Relaxed structures: Ti4NbCo

Shear strain was applied to Ti4NbCo between [001] and [100]. The strain is the decrease of the right angle between them, in hundredths of a radian. Indices refer to the conventional cell of the ordered crystal (P4/mmm). Only the atoms relaxed in the strained cells.

Ti4NbCo (P4/mmm), spin-polarized, relaxed in HSEsol:
{"group": "P4/mmm", "cell": {"a": 2.936, "c": 10.93}, "sites": [["Co", "1d", 0.5, 0.5, 0.5], ["Nb", "1a", 0, 0, 0], ["Ti", "2g", 0, 0, 0.3618], ["Ti", "2h", 0.5, 0.5, 0.1906]]}

Ti4NbCo (P4/mmm), spin-polarized, relaxed in HSE06:
{"group": "P4/mmm", "cell": {"a": 2.949, "c": 11.189}, "sites": [["Co", "1d", 0.5, 0.5, 0.5], ["Nb", "1a", 0, 0, 0], ["Ti", "2g", 0, 0, 0.3598], ["Ti", "2h", 0.5, 0.5, 0.1886]]}

Ti4NbCo (P4/mmm), +2.25% shear strain between [001] and [100], spin-polarized, relaxed in r2SCAN (doubtful: two programs disagree under PBEsol):
{"group": "P2/m", "cell": {"a": 2.969, "b": 2.969, "c": 10.911, "beta": 91.29}, "sites": [["Co", "1h", 0.5, 0.5, 0.5], ["Nb", "1a", 0, 0, 0], ["Ti", "2m", 0.0016, 0, 0.6376], ["Ti", "2n", 0.4873, 0.5, 0.1903]]}

Ti4NbCo (P4/mmm), +2.25% shear strain between [001] and [100], spin-polarized, relaxed in PBEsol (doubtful: two programs disagree under PBEsol):
{"group": "P2/m", "cell": {"a": 2.938, "b": 2.938, "c": 10.7, "beta": 91.29}, "sites": [["Co", "1h", 0.5, 0.5, 0.5], ["Nb", "1a", 0, 0, 0], ["Ti", "2m", 0.0001, 0, 0.638], ["Ti", "2n", 0.4888, 0.5, 0.19]]}

Ti4NbCo (P4/mmm), +2.25% shear strain between [001] and [100], spin-polarized, relaxed in HSEsol:
{"group": "P2/m", "cell": {"a": 2.936, "b": 2.936, "c": 10.93, "beta": 91.29}, "sites": [["Co", "1h", 0.5, 0.5, 0.5], ["Nb", "1a", 0, 0, 0], ["Ti", "2m", 0.0019, 0, 0.6382], ["Ti", "2n", 0.4875, 0.5, 0.1906]]}

Ti4NbCo (P4/mmm), +2.25% shear strain between [001] and [100], spin-polarized, relaxed in HSE06:
{"group": "P2/m", "cell": {"a": 2.95, "b": 2.949, "c": 11.19, "beta": 91.29}, "sites": [["Co", "1h", 0.5, 0.5, 0.5], ["Nb", "1a", 0, 0, 0], ["Ti", "2m", 0.0004, 0, 0.6402], ["Ti", "2n", 0.49, 0.5, 0.1886]]}

Ti4NbCo (P4/mmm), +4.5% shear strain between [001] and [100], spin-polarized, relaxed in r2SCAN (doubtful: two programs disagree under PBEsol):
{"group": "P2/m", "cell": {"a": 2.969, "b": 2.969, "c": 10.913, "beta": 92.58}, "sites": [["Co", "1h", 0.5, 0.5, 0.5], ["Nb", "1a", 0, 0, 0], ["Ti", "2m", 0.0031, 0, 0.6376], ["Ti", "2n", 0.4752, 0.5, 0.1903]]}

Ti4NbCo (P4/mmm), +4.5% shear strain between [001] and [100], spin-polarized, relaxed in PBEsol (doubtful: two programs disagree under PBEsol):
{"group": "P2/m", "cell": {"a": 2.939, "b": 2.938, "c": 10.702, "beta": 92.58}, "sites": [["Co", "1h", 0.5, 0.5, 0.5], ["Nb", "1a", 0, 0, 0], ["Ti", "2m", 0.0003, 0, 0.6379], ["Ti", "2n", 0.4778, 0.5, 0.1899]]}

Ti4NbCo (P4/mmm), +4.5% shear strain between [001] and [100], spin-polarized, relaxed in HSEsol:
{"group": "P2/m", "cell": {"a": 2.937, "b": 2.936, "c": 10.932, "beta": 92.58}, "sites": [["Co", "1h", 0.5, 0.5, 0.5], ["Nb", "1a", 0, 0, 0], ["Ti", "2m", 0.0045, 0, 0.6383], ["Ti", "2n", 0.4739, 0.5, 0.1907]]}

Ti4NbCo (P4/mmm), +4.5% shear strain between [001] and [100], spin-polarized, relaxed in HSE06:
{"group": "P2/m", "cell": {"a": 2.95, "b": 2.949, "c": 11.192, "beta": 92.58}, "sites": [["Co", "1h", 0.5, 0.5, 0.5], ["Nb", "1a", 0, 0, 0], ["Ti", "2m", 0.0026, 0, 0.6402], ["Ti", "2n", 0.4776, 0.5, 0.1888]]}

Ti4NbCo (P4/mmm), +6.75% shear strain between [001] and [100], spin-polarized, relaxed in r2SCAN (doubtful: two programs disagree under PBEsol):
{"group": "P2/m", "cell": {"a": 2.97, "b": 2.969, "c": 10.917, "beta": 93.87}, "sites": [["Co", "1h", 0.5, 0.5, 0.5], ["Nb", "1a", 0, 0, 0], ["Ti", "2m", 0.0051, 0, 0.6376], ["Ti", "2n", 0.4632, 0.5, 0.1903]]}

Ti4NbCo (P4/mmm), +6.75% shear strain between [001] and [100], spin-polarized, relaxed in PBEsol (doubtful: two programs disagree under PBEsol):
{"group": "P2/m", "cell": {"a": 2.94, "b": 2.938, "c": 10.705, "beta": 93.87}, "sites": [["Co", "1h", 0.5, 0.5, 0.5], ["Nb", "1a", 0, 0, 0], ["Ti", "2m", 0.0015, 0, 0.6378], ["Ti", "2n", 0.4663, 0.5, 0.1899]]}

Ti4NbCo (P4/mmm), +6.75% shear strain between [001] and [100], spin-polarized, relaxed in HSEsol:
{"group": "P2/m", "cell": {"a": 2.938, "b": 2.936, "c": 10.935, "beta": 93.87}, "sites": [["Co", "1h", 0.5, 0.5, 0.5], ["Nb", "1a", 0, 0, 0], ["Ti", "2m", 0.0081, 0, 0.6382], ["Ti", "2n", 0.4584, 0.5, 0.191]]}

Ti4NbCo (P4/mmm), +6.75% shear strain between [001] and [100], spin-polarized, relaxed in HSE06:
{"group": "P2/m", "cell": {"a": 2.951, "b": 2.949, "c": 11.195, "beta": 93.87}, "sites": [["Co", "1h", 0.5, 0.5, 0.5], ["Nb", "1a", 0, 0, 0], ["Ti", "2m", 0.0065, 0, 0.6401], ["Ti", "2n", 0.4624, 0.5, 0.1892]]}
